Computed properties of ScRuNiZn (F-43m)

The starting structure is a calculated one from the Open Quantum Materials Database.

Method
We optimised the atoms and lattice with plane-wave r2SCAN in our DFT code, keeping the symmetry. We then ran the hybrid HSE06 (our DFT code) on the result. For comparison we relaxed it with PBEsol (our DFT code) and the machine-learned potential SevenNet-0.

Computing times, on virtual CPUs of a shared AMD EPYC server
Method | k-points | One run
r2SCAN (our DFT code) | 10×10×10 | 28 s on 1 CPU
r2SCAN (VASP) | 10×10×10 | not given
PBEsol (our DFT code) | 10×10×10 | 17 s on 1 CPU
OFR2 (VASP) | 10×10×10 | not given
r2SCAN (our DFT code, second run) | 10×10×10 | 23 s on 1 CPU
HSE06 (our DFT code) | 10×10×10 | 51 s on 6 CPUs
HISS (our DFT code) | 10×10×10 | 44 s on 6 CPUs
SevenNet-0 | n/a | under 1 s on 1 CPU
One run is the wall time to compute the 4-atom cell from scratch, at fixed geometry with those k-points, plus any analysis of its bands, orbitals and charges, which differs between methods.

The properties listed below are for a state with no moment on Ni. The Fermi velocity is from interpolated bands, which at times puts it 10 to 20% too low. HSE06 tends to make a metal's bands too wide and its moments too large, so a GGA is often nearer to measurement. The density of states is a broadened average over interpolated bands, and can be 20% or more from the value at the Fermi level itself.

Structure
The crystal is cubic (F-43m). Its primitive cell in extended XYZ format, in Å:
4
Lattice="0 3.0444 3.0444 3.0444 0 3.0444 3.0444 3.0444 0" pbc="T T T"
Sc 0 0 0
Ni 4.567 4.567 4.567
Zn 3.044 3.044 3.044
Ru 1.522 1.522 1.522

Properties
Property | r2SCAN | HSE06 | PBEsol | SevenNet-0
Formation energy (eV/atom) | −0.330 | n/a | −0.299 | −0.403
Volume per atom (Å³) | 14.11 | n/a | 13.85 | 14.41
Bulk modulus (GPa) | n/a | n/a | 158 | 128
Density of states at E_F (states/eV per atom) | 0.63 | 0.42 | 0.69 | n/a
Shear modulus (GPa) | n/a | n/a | 56 | 30
Debye temperature from elasticity (K) | n/a | n/a | 365 | 271
Highest phonon at Γ (cm⁻¹) | n/a | n/a | 239 | 194
Mean Fermi velocity (10⁵ m/s) | 4.4 | 6.6 | 3.8 | n/a

It has no band gap in r2SCAN. It has none in HSE06 or HISS either.

Stability
At 0 K, PBEsol finds no imaginary vibration at the zone centre.